Relaxed structures: ThCr2Si2

Biaxial strain was applied to ThCr2Si2 in the (001) plane. Positive strain is tensile. Indices refer to the conventional cell of the ordered crystal (I4/mmm). The atoms and the rest of the lattice relaxed, so that the only stress is the imposed one.

ThCr2Si2 (I4/mmm), +1% biaxial strain in the (001) plane, spin-polarized, relaxed in PBEsol:
{"group": "I4/mmm", "cell": {"a": 4.067, "c": 10.25}, "sites": [["Cr", "4d", 0, 0.5, 0.25], ["Si", "4e", 0, 0, 0.3801], ["Th", "2a", 0, 0, 0]]}

ThCr2Si2 (I4/mmm), +2% biaxial strain in the (001) plane, spin-polarized, relaxed in PBEsol:
{"group": "I4/mmm", "cell": {"a": 4.107, "c": 10.161}, "sites": [["Cr", "4d", 0, 0.5, 0.25], ["Si", "4e", 0, 0, 0.3795], ["Th", "2a", 0, 0, 0]]}

ThCr2Si2 (I4/mmm), +3% biaxial strain in the (001) plane, spin-polarized, relaxed in PBEsol:
{"group": "I4/mmm", "cell": {"a": 4.148, "c": 10.078}, "sites": [["Cr", "4d", 0, 0.5, 0.25], ["Si", "4e", 0, 0, 0.3788], ["Th", "2a", 0, 0, 0]]}

ThCr2Si2 (I4/mmm), +3% biaxial strain in the (001) plane, other dimensions held, spin-polarized, relaxed in PBEsol:
{"group": "I4/mmm", "cell": {"a": 4.148, "c": 10.352}, "sites": [["Cr", "4d", 0, 0.5, 0.25], ["Si", "4e", 0, 0, 0.3799], ["Th", "2a", 0, 0, 0]]}
